Relaxed structures: GeSb2Se2Te2

A uniaxial stress strained a sheet of GeSb2Se2Te2 along a shortest lattice vector. Positive strain is tensile. The atoms and the rest of the lattice relaxed, so that the only stress is the imposed one.

A sheet of GeSb2Se2Te2, -1.5% uniaxial strain along a shortest lattice vector, relaxed in rVV10:
7
Lattice="4.1125 0 0 -2.0563 3.633 0 0 0 23.874" pbc="T T F"
Te 2.056 3.577 6.415
Sb 2.056 1.172 8.231
Te 0 2.404 10.361
Sb 0 0.015 12.476
Se 2.056 1.229 14.031
Ge 0 2.464 16.263
Se 0 0.038 17.492

A sheet of GeSb2Se2Te2, -0.75% uniaxial strain along a shortest lattice vector, relaxed in rVV10:
7
Lattice="4.1439 0 0 -2.0719 3.6248 0 0 0 23.874" pbc="T T F"
Te 2.072 3.597 6.429
Sb 2.072 1.189 8.24
Te 0 2.408 10.366
Sb 0 0.008 12.477
Se 2.072 1.218 14.026
Ge 0 2.437 16.254
Se 0 0.018 17.478

A sheet of GeSb2Se2Te2, +0.75% uniaxial strain along a shortest lattice vector, relaxed in rVV10:
7
Lattice="4.2065 0 0 -2.1032 3.6085 0 0 0 23.874" pbc="T T F"
Te 0 0.027 6.457
Sb 2.103 1.221 8.259
Te 0 2.414 10.375
Sb 2.103 3.601 12.477
Se 2.103 1.194 14.015
Ge 0 2.386 16.237
Se 2.103 3.591 17.451

A sheet of GeSb2Se2Te2, +1.5% uniaxial strain along a shortest lattice vector, relaxed in rVV10:
7
Lattice="4.2378 0 0 -2.1189 3.6 0 0 0 23.874" pbc="T T F"
Te 0 0.054 6.469
Sb 2.119 1.237 8.267
Te 0 2.417 10.378
Sb 2.119 3.584 12.477
Se 2.119 1.181 14.01
Ge 0 2.362 16.23
Se 2.119 3.566 17.438

A sheet of GeSb2Se2Te2, +1.5% uniaxial strain along a shortest lattice vector, other dimensions held, relaxed in rVV10:
7
Lattice="4.2378 0 0 -2.1189 3.6158 0 0 0 23.874" pbc="T T F"
Te 0 0.041 6.481
Sb 2.119 1.233 8.275
Te 0 2.423 10.382
Sb 2.119 3.603 12.478
Se 2.119 1.191 14.005
Ge 0 2.381 16.222
Se 2.119 3.59 17.426
